Relaxed structures: Mo2S2SeTe

Biaxial strain was applied to a sheet of Mo2S2SeTe in its plane. Positive strain is tensile. Only the atoms relaxed in the strained cells.

A sheet of Mo2S2SeTe, relaxed in HSE06 (VASP):
6
Lattice="5.6324 0 0 0 3.2705 0 0 0 16.5691" pbc="T T F"
Te 4.678 1.635 6.531
S 1.854 0 6.896
Mo 3.68 0 8.416
Mo 0.971 1.635 8.411
S 1.847 0 9.94
Se 4.678 1.635 10.04

A sheet of Mo2S2SeTe, relaxed in LDA (GPAW):
6
Lattice="5.5618 0 0 0 3.2322 0 0 0 16.5691" pbc="T T F"
Te 4.618 1.616 6.529
S 1.832 0 6.889
Mo 3.637 0 8.418
Mo 0.956 1.616 8.409
S 1.822 0 9.942
Se 4.621 1.616 10.047

A sheet of Mo2S2SeTe, +0.8% biaxial strain in its plane, relaxed in HSE06 (VASP):
6
Lattice="5.6773 0 0 0 3.2971 0 0 0 16.5691" pbc="T T F"
Te 4.715 1.649 6.543
S 1.869 0 6.903
Mo 3.706 0 8.415
Mo 0.982 1.649 8.41
S 1.861 0 9.934
Se 4.716 1.649 10.029

A sheet of Mo2S2SeTe, +0.8% biaxial strain in its plane, relaxed in PBEsol (VASP):
6
Lattice="5.6558 0 0 0 3.2859 0 0 0 16.5691" pbc="T T F"
Te 4.697 1.643 6.527
S 1.862 0 6.89
Mo 3.692 0 8.418
Mo 0.978 1.643 8.41
S 1.853 0 9.945
Se 4.7 1.643 10.045

A sheet of Mo2S2SeTe, +0.8% biaxial strain in its plane, relaxed in r2SCAN (VASP):
6
Lattice="5.7497 0 0 0 3.3353 0 0 0 16.5691" pbc="T T F"
Te 4.776 1.668 6.536
S 1.893 0 6.898
Mo 3.748 0 8.416
Mo 0.998 1.668 8.411
S 1.885 0 9.943
Se 4.777 1.668 10.031

A sheet of Mo2S2SeTe, +0.8% biaxial strain in its plane, relaxed in LDA (GPAW):
6
Lattice="5.606 0 0 0 3.2586 0 0 0 16.5691" pbc="T T F"
Te 4.655 1.629 6.542
S 1.846 0 6.896
Mo 3.662 0 8.418
Mo 0.967 1.629 8.408
S 1.836 0 9.935
Se 4.659 1.629 10.035

A sheet of Mo2S2SeTe, +1.6% biaxial strain in its plane, relaxed in HSE06 (VASP):
6
Lattice="5.7223 0 0 0 3.3233 0 0 0 16.5691" pbc="T T F"
Te 4.752 1.662 6.555
S 1.884 0 6.909
Mo 3.731 0 8.415
Mo 0.994 1.662 8.41
S 1.876 0 9.928
Se 4.754 1.662 10.018

A sheet of Mo2S2SeTe, +1.6% biaxial strain in its plane, relaxed in PBEsol (VASP):
6
Lattice="5.7007 0 0 0 3.312 0 0 0 16.5691" pbc="T T F"
Te 4.735 1.656 6.539
S 1.876 0 6.897
Mo 3.717 0 8.418
Mo 0.99 1.656 8.41
S 1.867 0 9.938
Se 4.737 1.656 10.033

A sheet of Mo2S2SeTe, +1.6% biaxial strain in its plane, relaxed in r2SCAN (VASP):
6
Lattice="5.7953 0 0 0 3.3617 0 0 0 16.5691" pbc="T T F"
Te 4.814 1.681 6.547
S 1.908 0 6.904
Mo 3.774 0 8.416
Mo 1.01 1.681 8.411
S 1.899 0 9.937
Se 4.815 1.681 10.02

A sheet of Mo2S2SeTe, +1.6% biaxial strain in its plane, relaxed in LDA (GPAW):
6
Lattice="5.6505 0 0 0 3.2844 0 0 0 16.5691" pbc="T T F"
Te 4.692 1.642 6.554
S 1.86 0 6.902
Mo 3.687 0 8.417
Mo 0.979 1.642 8.408
S 1.85 0 9.929
Se 4.696 1.642 10.023

A sheet of Mo2S2SeTe, +2.4% biaxial strain in its plane, relaxed in HSE06 (VASP):
6
Lattice="5.7674 0 0 0 3.3495 0 0 0 16.5691" pbc="T T F"
Te 4.79 1.675 6.566
S 1.899 0 6.915
Mo 3.757 0 8.415
Mo 1.006 1.675 8.41
S 1.89 0 9.921
Se 4.791 1.675 10.007

A sheet of Mo2S2SeTe, +2.4% biaxial strain in its plane, relaxed in PBEsol (VASP):
6
Lattice="5.7455 0 0 0 3.3381 0 0 0 16.5691" pbc="T T F"
Te 4.772 1.669 6.551
S 1.891 0 6.903
Mo 3.743 0 8.418
Mo 1.002 1.669 8.409
S 1.881 0 9.932
Se 4.775 1.669 10.021

A sheet of Mo2S2SeTe, +2.4% biaxial strain in its plane, relaxed in r2SCAN (VASP):
6
Lattice="5.8409 0 0 0 3.3882 0 0 0 16.5691" pbc="T T F"
Te 4.852 1.694 6.559
S 1.923 0 6.909
Mo 3.799 0 8.416
Mo 1.022 1.694 8.41
S 1.914 0 9.931
Se 4.853 1.694 10.009

A sheet of Mo2S2SeTe, +2.4% biaxial strain in its plane, relaxed in LDA (GPAW):
6
Lattice="5.695 0 0 0 3.3103 0 0 0 16.5691" pbc="T T F"
Te 4.729 1.655 6.566
S 1.875 0 6.909
Mo 3.712 0 8.417
Mo 0.99 1.655 8.408
S 1.865 0 9.922
Se 4.733 1.655 10.012
